Relaxed structures: Ba2PCl

Films of Ba2PCl with (11-20) faces were cut to different thicknesses. Each has the bulk's composition, and bare surfaces. The in-plane lattice was held at the bulk's, and all atoms relaxed.

The (11-20) surface of Ba2PCl (R-3m), 4.6 Å film, relaxed in LDA (GPAW):
8
Lattice="7.7515 0.0003 0 -2.6785 7.4234 0 0 0 15.2782" pbc="T T F"
Ba 1.391 1.754 6.626
Ba 3.682 5.67 6.626
Cl -1.339 3.712 6.677
P 3.876 0 6.817
P 2.537 3.712 8.462
Cl 0 0 8.601
Ba 5.021 1.958 8.652
Ba 0.052 5.465 8.652

The (11-20) surface of Ba2PCl (R-3m), 6.8 Å film, relaxed in LDA (GPAW):
12
Lattice="7.7515 0.0003 0 -2.6785 7.4234 0 0 0 17.5565" pbc="T T F"
P 3.876 0 6.579
Ba 1.466 1.81 6.606
Ba 3.607 5.613 6.606
Cl -1.339 3.712 6.703
Cl 0 0 8.778
Ba 5.059 1.828 8.778
P 2.537 3.712 8.778
Ba 0.014 5.596 8.778
Cl -1.339 3.712 10.854
P 3.876 0 10.978
Ba 1.466 1.81 10.95
Ba 3.607 5.613 10.95

The (11-20) surface of Ba2PCl (R-3m), 9.1 Å film, relaxed in LDA (GPAW):
16
Lattice="7.7515 0.0003 0 -2.6785 7.4234 0 0 0 19.8347" pbc="T T F"
Ba 1.431 1.807 6.597
Ba 3.642 5.617 6.597
P 3.876 0 6.667
Cl -1.339 3.712 6.792
Cl 0 0 8.648
P 2.537 3.712 8.627
Ba 5.02 1.824 8.753
Ba 0.053 5.6 8.753
Ba 1.392 1.888 11.082
Ba 3.681 5.536 11.082
P 3.876 0 11.207
Cl -1.339 3.712 11.187
Cl 0 0 13.043
Ba 4.982 1.905 13.238
P 2.537 3.712 13.167
Ba 0.091 5.518 13.238

The (11-20) surface of Ba2PCl (R-3m), 11.4 Å film, relaxed in LDA (GPAW):
20
Lattice="7.7515 0.0003 0 -2.6785 7.4234 0 0 0 22.113" pbc="T T F"
P 3.876 0 6.609
Ba 1.439 1.804 6.611
Ba 3.634 5.619 6.611
Cl -1.339 3.712 6.731
Cl 0 0 8.728
Ba 5.043 1.816 8.738
P 2.537 3.712 8.694
Ba 0.03 5.608 8.738
P 3.876 0 11.056
Ba 1.452 1.911 11.056
Cl -1.339 3.712 11.056
Ba 3.621 5.513 11.056
Cl 0 0 13.385
Ba 5.043 1.816 13.375
P 2.537 3.712 13.419
Ba 0.03 5.608 13.375
Cl -1.339 3.712 15.382
P 3.876 0 15.504
Ba 1.439 1.804 15.502
Ba 3.634 5.619 15.502
